Crystal record: Sc3Ag2Hg (P4/mmm)

Sc3Ag2Hg was derived from Sc3Cu2Zn (P4/mmm) by replacing Zn by Hg, then replacing Cu by Ag.

We optimised the atoms and lattice with plane-wave r2SCAN, keeping the symmetry. For comparison we relaxed it with the hybrid HSE06, PBEsol and the machine-learned potential PET-OMat-S.

Computing times, on virtual CPUs of a shared AMD EPYC server
Method | k-points | One run
r2SCAN | 11×11×4 | 44 s on 1 CPU
PBEsol | 11×11×4 | 34 s on 1 CPU
r2SCAN (second run) | 11×11×4 | 32 s on 1 CPU
HSE12s | 9×9×3 | 36 s on 4 CPUs
HSE06 | 9×9×3 | 37 s on 4 CPUs
PET-OMat-S | n/a | under 1 s on 1 CPU
One run is the wall time to compute the 6-atom cell from scratch, at fixed geometry with those k-points, plus any analysis of its bands, orbitals and charges, which differs between methods.

HSE06 tends to make a metal's bands too wide and its moments too large, so a GGA is often nearer to measurement. The density of states is a broadened average over interpolated bands, and can be 20% or more from the value at the Fermi level itself.

The crystal is tetragonal (P4/mmm). Its primitive cell in POSCAR format:
Sc3Ag2Hg
1.0
3.4394 0 0
0 3.4394 0
0 0 10.3502
Sc Ag Hg
3 2 1
Direct
0 0 0
0 0 0.3269
0 0 0.6731
0.5 0.5 0.1643
0.5 0.5 0.8357
0.5 0.5 0.5

Property | r2SCAN | HSE06 | PBEsol | PET-OMat-S
Formation energy (eV/atom) | −0.366 | −0.380 | −0.388 | −0.339
Volume per atom (Å³) | 20.41 | 20.63 | 19.84 | 20.87
Bulk modulus (GPa) | n/a | n/a | 91 | 77
Density of states at E_F (states/eV per atom) | 0.65 | 0.51 | 0.86 | n/a
Highest phonon at Γ (cm⁻¹) | n/a | 219 | 214 | 193

It has no band gap in r2SCAN, and the states at the Fermi level are mainly Sc d. It has none in HSE12s or HSE06 either.

At 0 K, PBEsol finds no imaginary vibration at the zone centre.